Computed properties of ZrTi4N5 (Immm)

The starting structure is that of TiN (Fm-3m), with 1/5 of the Ti replaced by Zr in one ordered arrangement.

Structure relaxed by PBEsol in the program Quantum ESPRESSO. Relaxed separately: the machine-learned potential SevenNet-l3i5.

Computing times, on virtual CPUs of a shared server
Method | k-points | One run
PBEsol (Quantum ESPRESSO) | 10×10×10 | 2.4 min on 8 CPUs
SevenNet-l3i5 | n/a | under 1 s on 1 CPU
One run is the wall time to compute the 10-atom cell from scratch, at fixed geometry with those k-points, plus any analysis of its bands, orbitals and charges, which differs between methods.

The density of states is a broadened average over interpolated bands, and can be 20% or more from the value at the Fermi level itself.

The crystal is orthorhombic (Immm). Its primitive cell in JSON:
{"lattice_angstrom": [[-3.0226, 0.0, 0.0], [0.0, 4.2942, 0.0], [1.5113, -2.1471, -7.5822]], "species": ["N", "N", "N", "N", "N", "Ti", "Ti", "Ti", "Ti", "Zr"], "fractional": [[0.0, 0.5, 0.0], [0.3932, 0.8932, 0.7865], [0.7998, 0.2998, 0.5997], [0.2002, 0.7002, 0.4003], [0.6068, 0.1068, 0.2135], [0.3962, 0.3962, 0.7924], [0.7975, 0.7975, 0.5951], [0.2025, 0.2025, 0.4049], [0.6038, 0.6038, 0.2076], [0.0, 0.0, 0.0]]}

Property | Method and value
Formation energy (eV/atom) | PBEsol gives −1.920, SevenNet-l3i5 gives −1.717
Volume per atom (Å³) | PBEsol gives 9.84, SevenNet-l3i5 gives 10.16
Bulk modulus (GPa) | SevenNet-l3i5 gives 281
Density of states at E_F (states/eV per atom) | PBEsol gives 0.39

It has no band gap in PBEsol, and the states at the Fermi level are mainly Ti d.

At 0 K, SevenNet-l3i5 finds no imaginary vibration in a supercell of 80 atoms.